Relaxed structures: Pb3Sn2SeTe4

Films of Pb3Sn2SeTe4 with (100) faces were cut to different thicknesses. Each has the bulk's composition, and bare surfaces. The in-plane lattice was held at the bulk's, and all atoms relaxed.

The (100) surface of Pb3Sn2SeTe4 (I4mm), 4.5 Å film, relaxed in PBEsol:
20
Lattice="31.5785 0 0 0 4.4684 0 0 0 15.2356" pbc="T T F"
Pb 15.782 2.234 5.828
Te 19.005 2.234 5.806
Te 12.508 2.234 6.037
Te 6.156 2.234 6.649
Sn 9.398 2.234 6.63
Pb 22.208 2.234 6.606
Te 25.426 2.234 6.704
Sn 28.645 2.234 7.305
Pb 3.028 2.234 7.432
Se 15.736 0 7.562
Se 31.525 2.234 7.673
Pb 18.817 0 7.804
Sn 12.856 0 7.931
Te 9.637 0 8.532
Pb 6.419 0 8.629
Te 21.946 0 8.586
Sn 25.188 0 8.605
Te 28.297 0 9.198
Te 3.216 0 9.43
Pb 31.571 0 9.408

The (100) surface of Pb3Sn2SeTe4 (I4mm), 6.7 Å film, relaxed in PBEsol:
30
Lattice="31.5785 0 0 0 4.4684 0 0 0 17.4711" pbc="T T F"
Te 6.186 2.234 6.482
Te 18.757 2.234 6.487
Pb 3.344 2.234 6.574
Te 12.463 2.234 6.575
Pb 22.335 2.234 6.559
Te 25.183 2.234 6.593
Sn 9.695 2.234 6.657
Sn 28.804 2.234 6.663
Se 31.36 2.234 6.714
Pb 15.925 2.234 6.777
Te 3.06 0 8.736
Pb 6.278 0 8.736
Te 9.473 0 8.736
Sn 12.647 0 8.736
Se 15.662 0 8.736
Pb 18.87 0 8.736
Te 22.028 0 8.736
Sn 25.158 0 8.736
Te 28.287 0 8.736
Pb 31.483 0 8.736
Pb 15.925 2.234 10.694
Sn 9.695 2.234 10.814
Sn 28.804 2.234 10.808
Se 31.36 2.234 10.757
Pb 3.344 2.234 10.897
Te 12.463 2.234 10.897
Pb 22.335 2.234 10.912
Te 25.183 2.234 10.878
Te 6.186 2.234 10.989
Te 18.757 2.234 10.985

The (100) surface of Pb3Sn2SeTe4 (I4mm), 8.9 Å film, relaxed in PBEsol:
40
Lattice="31.5785 0 0 0 4.4684 0 0 0 19.7067" pbc="T T F"
Te 18.925 2.234 5.961
Te 12.496 2.234 6.18
Te 6.173 2.234 6.442
Pb 15.817 2.234 6.43
Te 25.377 2.234 6.511
Pb 22.241 2.234 6.581
Sn 9.477 2.234 6.723
Pb 3.096 2.234 7.046
Sn 28.703 2.234 7.085
Se 31.496 2.234 7.172
Pb 18.876 0 8.024
Sn 12.726 0 8.145
Se 15.711 0 8.226
Pb 6.364 0 8.484
Sn 25.253 0 8.456
Te 22.019 0 8.6
Te 9.562 0 8.684
Te 28.318 0 9.026
Pb 31.565 0 8.991
Te 3.169 0 9.085
Te 18.958 2.234 10.622
Te 12.528 2.234 10.681
Pb 15.776 2.234 10.715
Te 25.351 2.234 11.022
Te 6.23 2.234 11.106
Pb 22.153 2.234 11.223
Sn 9.464 2.234 11.251
Se 31.501 2.234 11.481
Sn 28.515 2.234 11.562
Pb 3.087 2.234 11.683
Se 15.707 0 12.534
Sn 12.914 0 12.622
Pb 18.885 0 12.66
Sn 25.266 0 12.983
Pb 6.452 0 13.126
Te 9.588 0 13.195
Pb 0.028 0 13.277
Te 21.962 0 13.265
Te 28.285 0 13.527
Te 3.135 0 13.746
